Relaxed structures: HfTiNbN3

In HfTiNbN3, every Ti atom was replaced by Zr or Mo. Each began in the structure of HfTiNbN3, and the atoms and the lattice relaxed within its symmetry.

HfZrNbN3 (Imm2), held on the lattice of HfTiNbN3, relaxed in PBEsol (VASP):
{"group": "Imm2", "cell": {"a": 3.086, "b": 4.358, "c": 9.32}, "sites": [["Hf", "2b", 0, 0.5, 0.332], ["N", "2a", 0, 0, 0.3323], ["N", "2a", 0, 0, 0.6725], ["N", "2a", 0, 0, 0.995], ["Nb", "2b", 0, 0.5, 0.6631], ["Zr", "2b", 0, 0.5, 0.0051]]}
